Relaxed structures: LiNbO3

Hydrostatic pressure was applied to LiNbO3. The atoms and the lattice relaxed at each pressure.

LiNbO3 (R3c), relaxed in r2SCAN (VASP):
{"group": "R3c", "cell": {"a": 5.132, "c": 13.882}, "sites": [["Li", "6a", 0, 0, 0.0002], ["Nb", "6a", 0, 0, 0.2178], ["O", "18b", 0.0443, 0.3438, 0.2809]]}

LiNbO3 (R3c), relaxed in rMS-RPBEl (VASP):
{"group": "R3c", "cell": {"a": 5.203, "c": 14.053}, "sites": [["Li", "6a", 0, 0, 0.0007], ["Nb", "6a", 0, 0, 0.2194], ["O", "18b", 0.0491, 0.3413, 0.2802]]}

LiNbO3 (R3c), relaxed in revPBE0 (VASP):
{"group": "R3c", "cell": {"a": 5.164, "c": 13.909}, "sites": [["Li", "6a", 0, 0, 0.4996], ["Nb", "6a", 0, 0, 0.2183], ["O", "18b", 0.0501, 0.3416, 0.2809]]}

LiNbO3 (R3c), at 3 GPa, relaxed in r2SCAN (VASP):
{"group": "R3c", "cell": {"a": 5.088, "c": 13.795}, "sites": [["Li", "6a", 0, 0, 0.0013], ["Nb", "6a", 0, 0, 0.2174], ["O", "18b", 0.0409, 0.3453, 0.2807]]}

LiNbO3 (R3c), at 3 GPa, relaxed in rMS-RPBEl (VASP):
{"group": "R3c", "cell": {"a": 5.154, "c": 13.934}, "sites": [["Li", "6a", 0, 0, 0.5], ["Nb", "6a", 0, 0, 0.2808], ["O", "18b", 0.0094, 0.3783, 0.0528]]}

LiNbO3 (R3c), at 3 GPa, relaxed in HSE06 (VASP):
{"group": "R3c", "cell": {"a": 5.086, "c": 13.738}, "sites": [["Li", "6a", 0, 0, 0.4998], ["Nb", "6a", 0, 0, 0.2175], ["O", "18b", 0.0442, 0.3441, 0.2811]]}

LiNbO3 (R3c), at 6 GPa, relaxed in r2SCAN (VASP):
{"group": "R3c", "cell": {"a": 5.048, "c": 13.715}, "sites": [["Li", "6a", 0, 0, 0.002], ["Nb", "6a", 0, 0, 0.2173], ["O", "18b", 0.0378, 0.3467, 0.2805]]}

LiNbO3 (R3c), at 6 GPa, relaxed in rMS-RPBEl (VASP):
{"group": "R3c", "cell": {"a": 5.107, "c": 13.832}, "sites": [["Li", "6a", 0, 0, 0.0012], ["Nb", "6a", 0, 0, 0.2188], ["O", "18b", 0.0416, 0.3445, 0.2803]]}

LiNbO3 (R3c), at 6 GPa, relaxed in HSE06 (VASP):
{"group": "R3c", "cell": {"a": 5.046, "c": 13.658}, "sites": [["Li", "6a", 0, 0, 0.0006], ["Nb", "6a", 0, 0, 0.2173], ["O", "18b", 0.041, 0.3455, 0.2809]]}

LiNbO3 (R3c), at 12 GPa, relaxed in r2SCAN (VASP):
{"group": "R3c", "cell": {"a": 4.984, "c": 13.551}, "sites": [["Li", "6a", 0, 0, 0.0028], ["Nb", "6a", 0, 0, 0.2173], ["O", "18b", 0.0329, 0.3493, 0.2802]]}

LiNbO3 (R3c), at 12 GPa, relaxed in rMS-RPBEl (VASP):
{"group": "R3c", "cell": {"a": 5.028, "c": 13.665}, "sites": [["Li", "6a", 0, 0, 0.4979], ["Nb", "6a", 0, 0, 0.2815], ["O", "18b", 0.0141, 0.3689, 0.0533]]}

LiNbO3 (R3c), at 12 GPa, relaxed in revPBE0 (VASP):
{"group": "R3c", "cell": {"a": 5.006, "c": 13.564}, "sites": [["Li", "6a", 0, 0, 0.4986], ["Nb", "6a", 0, 0, 0.2824], ["O", "18b", 0.0137, 0.3707, 0.0527]]}

LiNbO3 (R3c), at 12 GPa, relaxed in HSE06 (VASP):
{"group": "R3c", "cell": {"a": 4.98, "c": 13.509}, "sites": [["Li", "6a", 0, 0, 0.0016], ["Nb", "6a", 0, 0, 0.2171], ["O", "18b", 0.0358, 0.3479, 0.2807]]}
